Orthorhombic Ti3VC3 from first principles

The starting structure is a calculated one from the Alexandria database (agm005994191).

Structure relaxed by r2SCAN in our DFT code. Relaxed separately: the hybrid HSE06 (our DFT code), PBEsol (our DFT code) and the machine-learned potential MACE-MPA-0.

Computing times, on virtual CPUs of a shared AMD EPYC server
Method | k-points | One run
r2SCAN (our DFT code) | 5×5×7 | 50 s on 1 CPU
PBEsol (our DFT code) | 5×5×7 | 30 s on 1 CPU
revTPSS (VASP) | 5×5×7 | not given
HISS (our DFT code) | 5×5×7 | 97 s on 4 CPUs
HSE06 (our DFT code) | 5×5×7 | 82 s on 4 CPUs
MACE-MPA-0 | n/a | under 1 s on 1 CPU
One run is the wall time to compute the 14-atom cell from scratch, at fixed geometry with those k-points, plus any analysis of its bands, orbitals and charges, which differs between methods.

The formation energy's elemental references include diamond-cubic C. HSE06 tends to make a metal's bands too wide and its moments too large, so a GGA is often nearer to measurement. The density of states is a broadened average over interpolated bands, and can be 20% or more from the value at the Fermi level itself.

Formation energy (eV/atom): r2SCAN gives −0.868, HSE06 gives −0.870, PBEsol gives −0.777, MACE-MPA-0 gives −0.768
Volume per atom (Å³): r2SCAN gives 11.14, HSE06 gives 10.97, PBEsol gives 10.87, MACE-MPA-0 gives 11.12
Bulk modulus (GPa): r2SCAN gives 216, PBEsol gives 221, MACE-MPA-0 gives 228
Density of states within 0.4 eV of E_F (states/eV per atom): r2SCAN gives 0.43, HSE06 gives 0.31, PBEsol gives 0.45
Shear modulus (GPa): r2SCAN gives 135, PBEsol gives 137, MACE-MPA-0 gives 149
Debye temperature from elasticity (K): r2SCAN gives 775, PBEsol gives 779, MACE-MPA-0 gives 813

It has no band gap in r2SCAN, and the states at the Fermi level are mainly Ti d and V d. It has none in HISS or HSE06 either.

At 0 K, PBEsol finds no imaginary vibration at the zone centre.

{"space_group": "Cmcm (No. 63)", "abc_angstrom": [8.277, 8.652, 4.354], "angles": [90, 90, 90], "sites": [["C", "4c", 0, 0.1274, 0.25], ["C", "8g", 0.2388, 0.3758, 0.25], ["Ti", "4c", 0, 0.1134, 0.75], ["Ti", "8g", 0.2531, 0.1239, 0.25], ["V", "4c", 0, 0.3531, 0.25]]}